Relaxed structures: AlSc2Ga3N6

A uniaxial stress strained AlSc2Ga3N6 along [0001]. Positive strain is tensile. The atoms and the rest of the lattice relaxed, so that the only stress is the imposed one.

AlSc2Ga3N6 (P3m1), -2% uniaxial strain along [0001], relaxed in PBEsol (VASP):
{"group": "P3m1", "cell": {"a": 3.056, "c": 14.405}, "sites": [["Al", "1a", 0, 0, 0.6648], ["Ga", "1a", 0, 0, 0.1656], ["Ga", "1b", "1/3", "2/3", 0.5031], ["Ga", "1b", "1/3", "2/3", 0.9997], ["N", "1a", 0, 0, 0.4228], ["N", "1a", 0, 0, 0.9195], ["N", "1b", "1/3", "2/3", 0.2465], ["N", "1b", "1/3", "2/3", 0.7417], ["N", "1c", "2/3", "1/3", 0.0831], ["N", "1c", "2/3", "1/3", 0.5877], ["Sc", "1c", "2/3", "1/3", 0.3344], ["Sc", "1c", "2/3", "1/3", 0.8311]]}

AlSc2Ga3N6 (P3m1), -1% uniaxial strain along [0001], relaxed in PBEsol (VASP):
{"group": "P3m1", "cell": {"a": 3.051, "c": 14.552}, "sites": [["Al", "1a", 0, 0, 0.6648], ["Ga", "1a", 0, 0, 0.1656], ["Ga", "1b", "1/3", "2/3", 0.5031], ["Ga", "1b", "1/3", "2/3", 0.9997], ["N", "1a", 0, 0, 0.4229], ["N", "1a", 0, 0, 0.9195], ["N", "1b", "1/3", "2/3", 0.2465], ["N", "1b", "1/3", "2/3", 0.7416], ["N", "1c", "2/3", "1/3", 0.083], ["N", "1c", "2/3", "1/3", 0.5877], ["Sc", "1c", "2/3", "1/3", 0.3344], ["Sc", "1c", "2/3", "1/3", 0.8311]]}

AlSc2Ga3N6 (P3m1), +1% uniaxial strain along [0001], relaxed in PBEsol (VASP):
{"group": "P3m1", "cell": {"a": 3.041, "c": 14.846}, "sites": [["Al", "1a", 0, 0, 0.6648], ["Ga", "1a", 0, 0, 0.1655], ["Ga", "1b", "1/3", "2/3", 0.5032], ["Ga", "1b", "1/3", "2/3", 0.9997], ["N", "1a", 0, 0, 0.423], ["N", "1a", 0, 0, 0.9195], ["N", "1b", "1/3", "2/3", 0.2465], ["N", "1b", "1/3", "2/3", 0.7415], ["N", "1c", "2/3", "1/3", 0.083], ["N", "1c", "2/3", "1/3", 0.5878], ["Sc", "1c", "2/3", "1/3", 0.3344], ["Sc", "1c", "2/3", "1/3", 0.831]]}

AlSc2Ga3N6 (P3m1), +2% uniaxial strain along [0001], relaxed in PBEsol (VASP):
{"group": "P3m1", "cell": {"a": 3.036, "c": 14.993}, "sites": [["Al", "1a", 0, 0, 0.6648], ["Ga", "1a", 0, 0, 0.1655], ["Ga", "1b", "1/3", "2/3", 0.5033], ["Ga", "1b", "1/3", "2/3", 0.9997], ["N", "1a", 0, 0, 0.423], ["N", "1a", 0, 0, 0.9194], ["N", "1b", "1/3", "2/3", 0.2465], ["N", "1b", "1/3", "2/3", 0.7415], ["N", "1c", "2/3", "1/3", 0.083], ["N", "1c", "2/3", "1/3", 0.5878], ["Sc", "1c", "2/3", "1/3", 0.3344], ["Sc", "1c", "2/3", "1/3", 0.8309]]}

AlSc2Ga3N6 (P3m1), +2% uniaxial strain along [0001], other dimensions held, relaxed in PBEsol (VASP):
{"group": "P3m1", "cell": {"a": 3.045, "c": 14.993}, "sites": [["Al", "1a", 0, 0, 0.6648], ["Ga", "1a", 0, 0, 0.1655], ["Ga", "1b", "1/3", "2/3", 0.5032], ["Ga", "1b", "1/3", "2/3", 0.9997], ["N", "1a", 0, 0, 0.423], ["N", "1a", 0, 0, 0.9194], ["N", "1b", "1/3", "2/3", 0.2465], ["N", "1b", "1/3", "2/3", 0.7416], ["N", "1c", "2/3", "1/3", 0.083], ["N", "1c", "2/3", "1/3", 0.5878], ["Sc", "1c", "2/3", "1/3", 0.3344], ["Sc", "1c", "2/3", "1/3", 0.8309]]}
